Relaxed structures: IrPdGe2

Films of IrPdGe2 with (010) faces were cut to different thicknesses. Each has the bulk's composition, and bare surfaces. Indices refer to the conventional cell of the ordered crystal (Pmc21). The in-plane lattice was held at the bulk's, and all atoms relaxed.

IrPdGe2 (Pmc21), relaxed in r2SCAN (VASP):
{"group": "Pmc2_1", "cell": {"a": 3.636, "b": 6.265, "c": 5.576}, "sites": [["Ge", "2a", 0, 0.1596, 0.1912], ["Ge", "2b", 0.5, 0.3248, 0.8118], ["Ir", "2b", 0.5, 0.047, 0.498], ["Pd", "2a", 0, 0.445, 0.4991]]}

IrPdGe2 (Pmc21), relaxed in PBEsol (VASP):
{"group": "Pmc2_1", "cell": {"a": 3.629, "b": 6.204, "c": 5.547}, "sites": [["Ge", "2a", 0, 0.1594, 0.1891], ["Ge", "2b", 0.5, 0.3276, 0.8136], ["Ir", "2b", 0.5, 0.0498, 0.4957], ["Pd", "2a", 0, 0.4426, 0.5017]]}

The (010) surface of IrPdGe2 (Pmc21), 6.2 Å film, relaxed in r2SCAN (VASP):
8
Lattice="5.5768 0 0 0 3.6348 0 0 0 18.4915" pbc="T T F"
Pd 0.165 0 6.769
Ge 1.726 1.817 7.203
Ge 3.757 0 8.2
Ir 5.505 1.817 8.967
Ir 2.717 1.817 9.525
Ge 0.969 0 10.291
Ge 4.515 1.817 11.289
Pd 2.954 0 11.722

The (010) surface of IrPdGe2 (Pmc21), 6.2 Å film, relaxed in PBEsol (VASP):
8
Lattice="5.5465 0 0 0 3.6292 0 0 0 18.4915" pbc="T T F"
Pd 0.175 0 6.802
Ge 1.731 1.815 7.208
Ge 3.73 0 8.212
Ir 5.457 1.815 8.949
Ir 2.684 1.815 9.542
Ge 0.957 0 10.28
Ge 4.504 1.815 11.284
Pd 2.948 0 11.69

The (010) surface of IrPdGe2 (Pmc21), 12.4 Å film, relaxed in r2SCAN (VASP):
16
Lattice="5.5768 0 0 0 3.6348 0 0 0 24.6956" pbc="T T F"
Pd 0.21 0 6.723
Ge 1.763 1.817 7.163
Ge 3.82 0 8.2
Ir 5.541 1.817 8.928
Ir 2.729 1.817 9.501
Ge 1.017 0 10.234
Ge 4.484 1.817 11.245
Pd 2.744 0 12.003
Pd 5.533 0 12.693
Ge 1.696 1.817 13.45
Ge 3.805 0 14.462
Ir 5.517 1.817 15.194
Ir 2.752 1.817 15.768
Ge 1.031 0 16.496
Ge 4.552 1.817 17.532
Pd 2.998 0 17.973

The (010) surface of IrPdGe2 (Pmc21), 12.4 Å film, relaxed in PBEsol (VASP):
16
Lattice="5.5465 0 0 0 3.6292 0 0 0 24.6956" pbc="T T F"
Pd 0.218 0 6.788
Ge 1.771 1.815 7.202
Ge 3.786 0 8.24
Ir 5.497 1.815 8.945
Ir 2.698 1.815 9.553
Ge 0.999 0 10.254
Ge 4.472 1.815 11.275
Pd 2.745 0 11.99
Pd 5.518 0 12.706
Ge 1.699 1.815 13.421
Ge 3.773 0 14.442
Ir 5.472 1.815 15.142
Ir 2.723 1.815 15.751
Ge 1.013 0 16.456
Ge 4.544 1.815 17.493
Pd 2.991 0 17.907

The (010) surface of IrPdGe2 (Pmc21), 18.6 Å film, relaxed in r2SCAN (VASP):
24
Lattice="5.5768 0 0 0 3.6348 0 0 0 30.8998" pbc="T T F"
Pd 0.22 0 6.699
Ge 1.774 1.817 7.133
Ge 3.838 0 8.184
Ir 5.554 1.817 8.902
Ir 2.74 1.817 9.469
Ge 1.023 0 10.215
Ge 4.492 1.817 11.222
Pd 2.757 0 11.969
Pd 5.545 0 12.66
Ge 1.718 1.817 13.417
Ge 3.833 0 14.458
Ir 5.546 1.817 15.151
Ir 2.758 1.817 15.749
Ge 1.044 0 16.441
Ge 4.506 1.817 17.482
Pd 2.756 0 18.24
Pd 5.545 0 18.931
Ge 1.703 1.817 19.677
Ge 3.811 0 20.685
Ir 5.528 1.817 21.431
Ir 2.765 1.817 21.997
Ge 1.049 0 22.716
Ge 4.562 1.817 23.767
Pd 3.009 0 24.201

The (010) surface of IrPdGe2 (Pmc21), 18.6 Å film, relaxed in PBEsol (VASP):
24
Lattice="5.5465 0 0 0 3.6292 0 0 0 30.8998" pbc="T T F"
Pd 0.229 0 6.783
Ge 1.779 1.815 7.196
Ge 3.804 0 8.242
Ir 5.51 1.815 8.944
Ir 2.71 1.815 9.542
Ge 1.008 0 10.258
Ge 4.477 1.815 11.275
Pd 2.756 0 11.985
Pd 5.528 0 12.698
Ge 1.718 1.815 13.418
Ge 3.802 0 14.469
Ir 5.504 1.815 15.137
Ir 2.73 1.815 15.763
Ge 1.028 0 16.431
Ge 4.492 1.815 17.481
Pd 2.755 0 18.202
Pd 5.529 0 18.915
Ge 1.704 1.815 19.625
Ge 3.781 0 20.642
Ir 5.484 1.815 21.358
Ir 2.737 1.815 21.956
Ge 1.031 0 22.658
Ge 4.553 1.815 23.704
Pd 3.003 0 24.117
